Relaxed structures: In8Te3Se4S

One point defect at a time was put into In8Te3Se4S: S-on-Te antisite (site 1 of 3); O interstitial. The perfect cell has 32 atoms. Its lattice was held, and the atoms relaxed.

In8Te3Se4S (Pm), relaxed in r2SCAN+D3(BJ)-ATM:
{"group": "Pm", "cell": {"a": 7.111, "b": 4.127, "c": 17.408, "beta": 90.88}, "sites": [["In", "1a", 0.4892, 0, 0.4254], ["In", "1a", 0.4909, 0, 0.5857], ["In", "1a", 0.854, 0, 0.9161], ["In", "1a", 0.8543, 0, 0.0756], ["In", "1b", 0.3315, 0.5, 0.9152], ["In", "1b", 0.3401, 0.5, 0.0757], ["In", "1b", 0.9804, 0.5, 0.4242], ["In", "1b", 0.9908, 0.5, 0.5842], ["S", "1a", 0.1743, 0, 0.8539], ["Se", "1a", 0.1843, 0, 0.1471], ["Se", "1a", 0.8158, 0, 0.3548], ["Se", "1a", 0.8293, 0, 0.6543], ["Se", "1b", 0.3256, 0.5, 0.6551], ["Te", "1b", 0.316, 0.5, 0.34], ["Te", "1b", 0.6729, 0.5, 0.8331], ["Te", "1b", 0.684, 0.5, 0.1595]]}

A neutral S-on-Te antisite (site 1 of 3) in In8Te3Se4S (Pm), 32-atom cell, relaxed in r2SCAN+D3(BJ):
32
Lattice="7.1063 -4.1217 0.0531 -7.1063 -4.1217 -0.0531 -0.1314 4.1217 -17.332" pbc="T T T"
In 2.191 -2.061 -15.863
In -1.196 -0.01 -15.904
In 5.91 0.01 -15.851
In 2.193 2.061 -15.859
S -6.021 0.001 -14.849
S 1.085 -0.001 -14.796
Te -2.479 -2.061 -14.457
Te -2.47 2.061 -14.477
Se -1.261 -4.115 -11.314
Se -4.829 -2.061 -11.335
Se 2.274 -2.061 -11.322
Se -1.261 -0.006 -11.314
In -0.084 -2.061 -10.088
In -3.652 0.013 -10.129
In 3.454 -0.013 -10.076
In -0.104 2.061 -10.094
In -0.155 -6.183 -7.313
In -3.668 -4.179 -7.33
In 3.438 -4.064 -7.277
In -0.074 -2.061 -7.294
S 2.257 -2.061 -6.214
Se -1.301 -4.119 -6.102
Se -1.301 -0.002 -6.102
Te -4.867 -2.061 -5.881
Te -2.334 -6.183 -2.831
Te -2.312 -2.061 -2.793
Se -5.868 -4.125 -2.639
Se 1.238 -4.118 -2.586
In 2.347 -6.183 -1.327
In -1.093 -4.138 -1.348
In 6.014 -4.105 -1.295
In 2.35 -2.061 -1.324

A neutral S-on-Te antisite (site 1 of 3) in In8Te3Se4S (Pm), 32-atom cell, relaxed in rVV10:
32
Lattice="7.2725 -4.2219 0.0503 -7.2725 -4.2219 -0.0503 -0.1296 4.2219 -17.0828" pbc="T T T"
In 2.244 -2.111 -15.575
In -1.21 -0.011 -15.63
In 6.062 0.011 -15.58
In 2.241 2.111 -15.58
S -6.158 0.001 -14.549
S 1.114 -0.001 -14.498
Te -2.53 -2.111 -14.173
Te 4.758 -2.111 -14.139
Se -4.942 -2.111 -11.254
Se 2.325 -2.111 -11.251
Se -1.286 -4.213 -11.232
Se -1.286 -0.009 -11.232
In -0.081 -2.111 -9.985
In -3.736 0.016 -10.032
In 3.536 -0.016 -9.982
In -0.105 2.111 -9.999
In -0.165 -6.333 -7.167
In -3.75 -4.287 -7.177
In 3.523 -4.156 -7.127
In -0.066 -2.111 -7.136
S 2.32 -2.111 -6.042
Se -1.325 -4.221 -5.928
Se -1.325 -0.001 -5.928
Te -4.982 -2.111 -5.728
Te -2.398 -6.333 -2.871
Te -2.367 -2.111 -2.823
Se -6.007 -4.223 -2.688
Se 1.266 -4.221 -2.638
In -1.116 -4.243 -1.376
In 2.393 -2.111 -1.352
In 2.398 -6.333 -1.345
In 6.156 -4.2 -1.326

A neutral S-on-Te antisite (site 1 of 3) in In8Te3Se4S (Pm), 32-atom cell, relaxed in r2SCAN+D3(BJ)-ATM:
32
Lattice="7.1111 -4.1275 0.0541 -7.1111 -4.1275 -0.0541 -0.1334 4.1275 -17.4077" pbc="T T T"
In -1.2 -0.009 -15.978
In 2.192 -2.064 -15.937
In 5.911 0.009 -15.924
In 2.194 2.064 -15.934
S -6.027 0.001 -14.929
S 1.084 -0.001 -14.874
Te -2.473 2.064 -14.551
Te -2.482 -2.064 -14.531
Se -1.264 -4.122 -11.353
Se -4.832 -2.064 -11.374
Se 2.275 -2.064 -11.358
Se -1.264 -0.006 -11.353
In -3.656 0.013 -10.167
In -0.087 -2.064 -10.128
In 3.455 -0.013 -10.113
In -0.105 2.064 -10.133
In -3.673 -4.185 -7.367
In -0.157 -6.191 -7.349
In 3.438 -4.07 -7.313
In -0.078 -2.064 -7.333
S 2.255 -2.064 -6.254
Se -1.304 -4.125 -6.141
Se -1.304 -0.002 -6.141
Te -4.872 -2.064 -5.917
Te -2.332 -6.191 -2.831
Te -2.312 -2.064 -2.795
Se -5.87 -4.131 -2.638
Se 1.241 -4.124 -2.584
In 2.351 -6.191 -1.327
In -1.093 -4.143 -1.349
In 6.018 -4.112 -1.295
In 2.354 -2.064 -1.324

A neutral O interstitial in In8Te3Se4S (Pm), 32-atom cell, relaxed in r2SCAN+D3(BJ):
33
Lattice="7.1063 -4.1217 0.0531 -7.1063 -4.1217 -0.0531 -0.1314 4.1217 -17.332" pbc="T T T"
O 1.348 2.114 -17.219
In -1.056 0.059 -15.879
In 2.234 -2.01 -15.8
In 6.05 0.044 -15.826
In 2.125 2.111 -15.373
S 1.1 -3.95 -14.559
S 1.099 -0.07 -14.56
Te -2.39 -2.01 -14.453
Te -2.384 2.112 -14.486
Se -1.202 -4.077 -11.379
Se -4.79 -2.012 -11.399
Se 2.324 -2.012 -11.358
Se -1.202 0.053 -11.378
In -0.049 -2.012 -10.151
In -3.591 0.055 -10.201
In 3.516 0.042 -10.148
In -0.056 2.11 -10.132
In -0.092 -6.134 -7.35
In -3.567 -4.072 -7.419
In 3.539 -4.074 -7.366
In -0.101 -2.012 -7.367
Se -1.25 -4.071 -6.15
Se -1.25 0.047 -6.15
Te -4.784 -2.012 -5.953
Te 2.305 -2.012 -5.902
Te -2.262 -6.131 -2.755
Se -5.883 -3.936 -2.788
Se 1.224 -4.204 -2.735
Te -2.253 -2.01 -2.721
In 2.258 -2.009 -1.73
In 2.376 -6.131 -1.293
In -0.982 -4.069 -1.296
In 6.124 -4.072 -1.243

A neutral O interstitial in In8Te3Se4S (Pm), 32-atom cell, relaxed in rVV10:
33
Lattice="7.2725 -4.2219 0.0503 -7.2725 -4.2219 -0.0503 -0.1296 4.2219 -17.0828" pbc="T T T"
O 1.316 2.159 -16.95
In 6.214 0.03 -15.56
In -1.055 0.075 -15.612
In 2.295 -2.059 -15.522
In 2.186 2.163 -15.1
S 1.139 -4.049 -14.266
S 1.139 -0.069 -14.265
Te -2.429 -2.058 -14.194
Te 4.843 -2.059 -14.147
Se -1.218 -4.174 -11.298
Se -4.901 -2.06 -11.313
Se 2.381 -2.06 -11.276
Se -1.218 0.054 -11.298
In 3.609 0.043 -10.056
In -3.664 0.059 -10.106
In -0.046 -2.06 -10.046
In -0.054 2.162 -10.028
In -3.635 -4.168 -7.276
In -0.091 -6.282 -7.198
In 3.638 -4.174 -7.225
In -0.103 -2.06 -7.215
Se -1.271 -4.17 -5.97
Se -1.271 0.05 -5.97
Te -4.882 -2.06 -5.801
Te 2.371 -2.06 -5.758
Te -2.337 -6.282 -2.77
Se 1.242 -4.298 -2.78
Se -6.029 -4.044 -2.829
Te -2.323 -2.059 -2.771
In 2.293 -2.061 -1.725
In 2.419 -6.281 -1.316
In -1.018 -4.159 -1.323
In 6.255 -4.183 -1.271

A neutral O interstitial in In8Te3Se4S (Pm), 32-atom cell, relaxed in r2SCAN+D3(BJ)-ATM:
33
Lattice="7.1111 -4.1275 0.0541 -7.1111 -4.1275 -0.0541 -0.1334 4.1275 -17.4077" pbc="T T T"
O 1.356 2.115 -17.296
In -1.062 0.057 -15.953
In 2.232 -2.013 -15.873
In 6.051 0.044 -15.899
In 2.127 2.115 -15.448
S 1.098 -3.957 -14.635
S 1.098 -0.069 -14.636
Te -2.388 2.114 -14.56
Te -2.394 -2.014 -14.524
Se -1.204 -4.082 -11.417
Se -4.793 -2.014 -11.438
Se 2.326 -2.014 -11.395
Se -1.204 0.053 -11.417
In -0.05 -2.014 -10.191
In 3.517 0.044 -10.186
In -3.594 0.055 -10.24
In -0.057 2.113 -10.173
In -3.573 -4.077 -7.455
In -0.094 -6.142 -7.388
In 3.538 -4.079 -7.401
In -0.103 -2.014 -7.405
Se -1.253 -4.076 -6.19
Se -1.253 0.048 -6.19
Te -4.79 -2.014 -5.988
Te 2.304 -2.014 -5.937
Te -2.262 -6.141 -2.759
Se -5.886 -3.942 -2.789
Se 1.226 -4.211 -2.734
Te -2.254 -2.013 -2.721
In 2.261 -2.013 -1.735
In 2.377 -6.141 -1.293
In -0.983 -4.077 -1.298
In 6.128 -4.077 -1.243
